Relaxed structures: ZrWAg2S4

In ZrWAg2S4 at 1 GPa, every Zr atom was replaced by Ti or Hf. Each began in the structure of ZrWAg2S4, and the atoms and the lattice relaxed at 1 GPa within its symmetry.

ZrWAg2S4 (P3m1), at 1 GPa, relaxed in PBE (VASP):
{"group": "P3m1", "cell": {"a": 3.351, "c": 15.614}, "sites": [["Ag", "1a", 0, 0, 0.9761], ["Ag", "1c", "2/3", "1/3", 0.4871], ["S", "1a", 0, 0, 0.1348], ["S", "1a", 0, 0, 0.3292], ["S", "1c", "2/3", "1/3", 0.6458], ["S", "1c", "2/3", "1/3", 0.8588], ["W", "1c", "2/3", "1/3", 0.2303], ["Zr", "1a", 0, 0, 0.7498]]}

TiWAg2S4 (P3m1), at 1 GPa, spin-polarized, relaxed in PBE (VASP):
{"group": "P3m1", "cell": {"a": 3.241, "c": 15.743}, "sites": [["Ag", "1a", 0, 0, 0.9723], ["Ag", "1c", "2/3", "1/3", 0.4951], ["S", "1a", 0, 0, 0.1322], ["S", "1a", 0, 0, 0.3313], ["S", "1c", "2/3", "1/3", 0.6541], ["S", "1c", "2/3", "1/3", 0.8476], ["Ti", "1a", 0, 0, 0.7489], ["W", "1c", "2/3", "1/3", 0.2305]]}

HfWAg2S4 (P3m1), at 1 GPa, relaxed in PBE (VASP):
{"group": "P3m1", "cell": {"a": 3.329, "c": 15.713}, "sites": [["Ag", "1a", 0, 0, 0.9762], ["Ag", "1c", "2/3", "1/3", 0.4885], ["Hf", "1a", 0, 0, 0.7497], ["S", "1a", 0, 0, 0.1344], ["S", "1a", 0, 0, 0.3288], ["S", "1c", "2/3", "1/3", 0.6477], ["S", "1c", "2/3", "1/3", 0.8565], ["W", "1c", "2/3", "1/3", 0.2301]]}
